Cubic NbWTaRu from first principles

This crystal was built from NbWMoRu (F-43m; itself made from Nb2WRu by substitution) by replacing Mo by Ta.

PBEsol: plane-wave DFT (VASP), gave the structure
MACE-MPA-0: machine-learned potential, relaxed for itself

Computing times, on virtual CPUs of a shared server
Method | k-points | One run
PBEsol (VASP) | 11×11×11 | 29 s on 1 CPU
rSCAN (VASP) | 11×11×11 | 70 s on 1 CPU
MACE-MPA-0 | n/a | under 1 s on 1 CPU
One run is the wall time to compute the 4-atom cell from scratch, at fixed geometry with those k-points, plus any analysis of its bands, orbitals and charges, which differs between methods.

The plasma energy is the unscreened one, from the bands' slopes on the Fermi surface, which was sampled on a fine grid of its own, and not on the k-mesh. It is not the plasmon's energy, which is shifted by transitions between bands. Among metals that have been measured, Drude fits to optical data mostly come within 10% of such values for simple and noble metals. They are up to about 40% lower for transition metals and their compounds, and lower still for strongly correlated ones. Spin-orbit coupling can matter with Ta and W: in tests on metals with 5d elements, it lowered the plasma energy by 5% typically and 17% at most. The product ρλ of resistivity and mean free path follows from the Fermi surface alone, which was sampled on a fine grid of its own, and not on the k-mesh. It assumes one mean free path λ for all electrons, and gives neither ρ nor λ by itself. The smaller it is, the less resistivity a thin film's or wire's surfaces add. As a guide to real films it is rough: among metals that have been measured, fits to resistivity against thickness match it for some, and are larger for most, at times tenfold. Spin-orbit coupling can matter with Ta and W: in tests on W and Pt, it raised ρλ by 10 to 25%.

Cubic, F-43m (No. 216), with a = 6.345 Å
Nb 4d (1/4, 1/4, 3/4)
Ta 4c (1/4, 1/4, 1/4)
Ru 4b (0, 0, 1/2)
W 4a (0, 0, 0)

At 0 K, PBEsol finds no imaginary vibration at the zone centre.

Formation energy (eV/atom): PBEsol gives −0.217, MACE-MPA-0 gives −0.220
Volume per atom (Å³): PBEsol gives 15.96, MACE-MPA-0 gives 16.51
Drude plasma energy (mean over directions), in eV: PBEsol gives 3.97
Resistivity times mean free path, ρλ (mean over directions), in 10⁻¹⁶ Ω m²: PBEsol gives 18.61

It has no band gap in PBEsol.